Relaxed structures: MgPb

Films of MgPb with (001) faces were cut to different thicknesses. Each has the bulk's composition, and bare surfaces. Indices refer to the conventional cell of the ordered crystal (Pmma). On the cubic axes of the simpler crystal in which Mg and Pb aren't told apart, (001) is of the type {110}. The in-plane lattice was held at the bulk's, and all atoms relaxed.

The (001) surface of MgPb (Pmma), 5.3 Å film, relaxed in PBEsol (VASP):
4
Lattice="5.3377 0 0 0 3.5428 0 0 0 15.753" pbc="T T F"
Pb 4.003 0 6.388
Mg 1.334 1.771 6.739
Mg 4.003 1.771 9.014
Pb 1.334 0 9.365

The (001) surface of MgPb (Pmma), 10.7 Å film, relaxed in PBEsol (VASP):
8
Lattice="5.3377 0 0 0 3.5428 0 0 0 21.0914" pbc="T T F"
Pb 4.003 0 6.582
Mg 1.334 1.771 6.651
Mg 4.003 1.771 9.156
Pb 1.334 0 9.285
Pb 4.003 0 11.806
Mg 1.334 1.771 11.935
Mg 4.003 1.771 14.44
Pb 1.334 0 14.509

The (001) surface of MgPb (Pmma), 16.0 Å film, relaxed in PBEsol (VASP):
12
Lattice="5.3377 0 0 0 3.5428 0 0 0 26.4299" pbc="T T F"
Pb 4.003 0 6.553
Mg 1.334 1.771 6.65
Mg 4.003 1.771 9.158
Pb 1.334 0 9.306
Pb 4.003 0 11.865
Mg 1.334 1.771 11.937
Mg 4.003 1.771 14.492
Pb 1.334 0 14.565
Pb 4.003 0 17.124
Mg 1.334 1.771 17.272
Mg 4.003 1.771 19.78
Pb 1.334 0 19.877

The (001) surface of MgPb (Pmma), 21.4 Å film, relaxed in PBEsol (VASP):
16
Lattice="5.3377 0 0 0 3.5428 0 0 0 31.7684" pbc="T T F"
Pb 4.003 0 6.537
Mg 1.334 1.771 6.653
Mg 4.003 1.771 9.124
Pb 1.334 0 9.313
Pb 4.003 0 11.824
Mg 1.334 1.771 11.955
Mg 4.003 1.771 14.49
Pb 1.334 0 14.591
Pb 4.003 0 17.177
Mg 1.334 1.771 17.279
Mg 4.003 1.771 19.813
Pb 1.334 0 19.944
Pb 4.003 0 22.455
Mg 1.334 1.771 22.644
Mg 4.003 1.771 25.116
Pb 1.334 0 25.231
